Computed properties of TiVN (P4/mmm)

TiVN was derived from TiTaN (P4/mmm) by replacing Ta by V.

We optimised the atoms and lattice with plane-wave r2SCAN in our DFT code, keeping the symmetry. For comparison we relaxed it with PBEsol (our DFT code).

Computing times, on virtual CPUs of a shared AMD EPYC server
Method | k-points | One run
r2SCAN (our DFT code) | 12×12×8 | 16 s on 1 CPU
r2SCAN (VASP) | 12×12×8 | not given
PBEsol (our DFT code) | 12×12×8 | 11 s on 1 CPU
SCAN+rVV10 (VASP) | 12×12×8 | not given
r2SCAN (our DFT code, second run) | 12×12×8 | 9 s on 1 CPU
HSE06 (our DFT code) | 10×10×7 | 26 s on 2 CPUs
HISS (our DFT code) | 10×10×7 | 28 s on 2 CPUs
RPA@r2SCAN (VASP) | n/a | not given
PBEsol+DMFT (w2dynamics) | 22×22×18 | not given
One run is the wall time to compute the 3-atom cell from scratch, at fixed geometry with those k-points, plus any analysis of its bands, orbitals and charges, which differs between methods. The RPA's time for a cell covers about twenty starts of its program, on the primitive cell and several k-meshes, which count as one run. DMFT's k-points and times are for primitive cells, which can have fewer atoms, and one run covers its bands and all the iterations of its loop.

A machine-learned potential finds that this structure, once disturbed, distorts and gains at least 51 meV per atom. The plasma energy is the unscreened one, from the bands' slopes on the Fermi surface, which was sampled on a fine grid of its own, and not on the k-mesh. It is not the plasmon's energy, which is shifted by transitions between bands. Among metals that have been measured, Drude fits to optical data mostly come within 10% of such values for simple and noble metals. They are up to about 40% lower for transition metals and their compounds, and lower still for strongly correlated ones. The mean over directions is a root mean square. The product ρλ of resistivity and mean free path follows from the Fermi surface alone, which was sampled on a fine grid of its own, and not on the k-mesh. It assumes one mean free path λ for all electrons, and gives neither ρ nor λ by itself. The smaller it is, the less resistivity a thin film's or wire's surfaces add. As a guide to real films it is rough: among metals that have been measured, fits to resistivity against thickness match it for some, and are larger for most, at times tenfold. The mean over directions is a harmonic one.

The crystal is tetragonal (P4/mmm). Its primitive cell in extended XYZ format, in Å:
3
Lattice="2.9822 0 0 0 2.9822 0 0 0 3.8571" pbc="T T T"
N 1.491 1.491 0
Ti 0 0 0
V 1.491 1.491 1.929

Method | Formation energy (eV/atom) | Volume per atom (Å³) | Drude plasma energy (mean over directions), in eV | Resistivity times mean free path, ρλ (mean over directions), in 10⁻¹⁶ Ω m²
r2SCAN | −1.197 | 11.43 | 4.66 | 9.0
PBEsol | −1.196 | 11.20 | 4.62 | 8.7

It has no band gap in r2SCAN, and the states at the Fermi level are mainly V d and Ti d. It has none in HSE06 or HISS either. Dynamical mean-field theory (PBEsol+DMFT in w2dynamics; U = 4.6 eV and J = 0.57 eV on Ti d; U = 5.8 eV and J = 0.64 eV on V d; a static U of 6 eV on N p) describes the paramagnet at 600 K. Such results depend on U and J, and some true Mott insulators stay metals. The paramagnet is a Fermi liquid. It has a mass enhancement of 1.4 and no large unscreened d moment.

At 0 K, PBEsol finds no imaginary vibration at the zone centre, though the machine-learned potential PET-OMat-S finds it unstable, with imaginary vibration in a supercell of 24 atoms (down to 141i cm⁻¹). The RPA's numerical error is about 5 meV per atom in a crystal with a clear gap and 15 in one without, or at times three times that, so it doesn't resolve smaller differences. In RPA@r2SCAN (VASP), at the r2SCAN geometry, this crystal's formation energy from the elements is −1.082 eV/atom.